Relaxed structures: Y2RhSn

Films of Y2RhSn with (010) faces were cut to different thicknesses. Each has the bulk's composition, and bare surfaces. Indices refer to the conventional cell of the ordered crystal (P21/m). The in-plane lattice was held at the bulk's, and all atoms relaxed.

Y2RhSn (P21/m), relaxed in PBEsol:
{"group": "P2_1/m", "cell": {"a": 6.171, "b": 3.854, "c": 8.575, "beta": 109.53}, "sites": [["Rh", "2e", 0.1195, 0.75, 0.7965], ["Sn", "2e", 0.3749, 0.25, 0.7038], ["Y", "2e", 0.1733, 0.75, 0.3931], ["Y", "2e", 0.2555, 0.25, 0.0464]]}

The (010) surface of Y2RhSn (P21/m), 3.9 Å film, relaxed in r2SCAN:
8
Lattice="8.7012 -0.0429 0 -2.1222 5.878 0 0 0 14.927" pbc="T T F"
Sn 1.169 3.752 6.382
Y 6.691 4.277 6.647
Rh 6.767 0.484 6.718
Y 3.107 1.1 6.65
Rh -0.188 5.351 8.209
Y -0.112 1.558 8.28
Y 3.472 4.735 8.277
Sn 5.41 2.083 8.545

The (010) surface of Y2RhSn (P21/m), 3.9 Å film, relaxed in PBEsol:
8
Lattice="8.5753 -0.0003 0 -2.063 5.8164 0 0 0 14.927" pbc="T T F"
Sn 1.184 3.7 6.333
Y 3.129 1.112 6.623
Y 6.582 4.262 6.666
Rh 6.617 0.538 6.769
Rh -0.104 5.278 8.158
Y -0.07 1.554 8.261
Y 3.383 4.704 8.304
Sn 5.329 2.116 8.594

The (010) surface of Y2RhSn (P21/m), 5.8 Å film, relaxed in r2SCAN:
12
Lattice="8.7012 -0.0429 0 -2.1222 5.878 0 0 0 16.854" pbc="T T F"
Rh 6.782 0.528 6.55
Sn 1.218 3.708 6.559
Y 6.644 4.367 6.601
Y 3.07 1.061 6.67
Y -0.213 1.514 8.427
Sn 5.394 2.11 8.427
Y 3.563 4.84 8.427
Rh -0.159 5.215 8.427
Y 3.07 1.061 10.184
Rh 6.782 0.528 10.304
Sn 1.218 3.708 10.295
Y 6.644 4.367 10.253

The (010) surface of Y2RhSn (P21/m), 5.8 Å film, relaxed in PBEsol:
12
Lattice="8.5753 -0.0003 0 -2.063 5.8164 0 0 0 16.854" pbc="T T F"
Rh 6.643 0.608 6.561
Sn 1.241 3.649 6.588
Y 6.565 4.353 6.614
Y 3.061 1.041 6.683
Y -0.201 1.496 8.427
Sn 5.319 2.145 8.427
Y 3.536 4.84 8.427
Rh -0.133 5.148 8.427
Y 3.061 1.041 10.171
Y 6.565 4.353 10.24
Rh 6.643 0.608 10.293
Sn 1.241 3.649 10.266

The (010) surface of Y2RhSn (P21/m), 7.7 Å film, relaxed in r2SCAN:
16
Lattice="8.7012 -0.0429 0 -2.1222 5.878 0 0 0 18.781" pbc="T T F"
Sn 1.411 3.594 6.497
Rh 6.4 0.938 6.579
Y 6.812 3.906 6.572
Y 3.372 1.052 6.657
Rh -0.126 5.128 8.153
Y -0.158 1.366 8.287
Y 3.647 4.899 8.451
Sn 5.386 2.179 8.74
Sn 1.193 3.656 10.041
Y 2.932 0.936 10.33
Y 6.737 4.469 10.494
Rh 6.705 0.707 10.628
Y 3.207 4.783 12.124
Y -0.233 1.929 12.209
Rh 0.179 4.897 12.202
Sn 5.168 2.241 12.284

The (010) surface of Y2RhSn (P21/m), 7.7 Å film, relaxed in PBEsol:
16
Lattice="8.5753 -0.0003 0 -2.063 5.8164 0 0 0 18.781" pbc="T T F"
Sn 1.426 3.563 6.543
Rh 6.306 0.951 6.611
Y 6.675 3.914 6.596
Y 3.359 1.058 6.676
Rh -0.116 5.081 8.148
Y -0.148 1.358 8.295
Y 3.629 4.885 8.488
Sn 5.312 2.198 8.77
Sn 1.201 3.618 10.011
Y 2.884 0.931 10.293
Y 6.66 4.458 10.486
Rh 6.628 0.735 10.633
Y 3.153 4.759 12.105
Y -0.163 1.902 12.185
Sn 5.086 2.253 12.238
Rh 0.206 4.865 12.17
